Relaxed structures: BiRuO3

In BiRuO3, one Bi atom in 6 was replaced by Mg, Ge or Sn. All runs used one cell of 30 atoms, in which the atoms and the lattice relaxed.

Ge substituting for Bi in BiRuO3 (R3c), 1 in 6, relaxed in PBE (VASP):
30
Lattice="-2.8644 4.9614 0 5.7289 0 0 0 0 -13.0302" pbc="T T T"
Ru 2.864 1.654 -12.312
O 4.157 0.312 -11.425
O 1.056 1.205 -11.425
O 3.38 3.444 -11.425
Bi 0 3.308 -11.027
Ru 0 0 -10.121
O -0.524 1.798 -9.248
O 1.569 3.608 -9.248
O -1.045 4.516 -9.248
Bi 2.864 1.654 -8.82
Ru 0 3.308 -7.912
O 3.442 0.118 -7.057
O 1.246 1.922 -7.057
O 3.906 2.921 -7.057
Ge 0 0 -6.432
Ru 2.864 1.654 -5.813
O 1.545 0.289 -4.96
O 4.707 1.193 -4.96
O 2.342 3.479 -4.96
Bi 0 3.308 -4.658
Ru 0 0 -3.616
O 0.528 1.804 -2.768
O -1.566 3.602 -2.768
O 1.038 4.516 -2.768
Bi 2.864 1.654 -2.406
Ru 0 3.308 -1.478
O 2.34 0.136 -0.581
O 4.441 1.958 -0.581
O 1.813 2.866 -0.581
Bi 0 0 -0.21
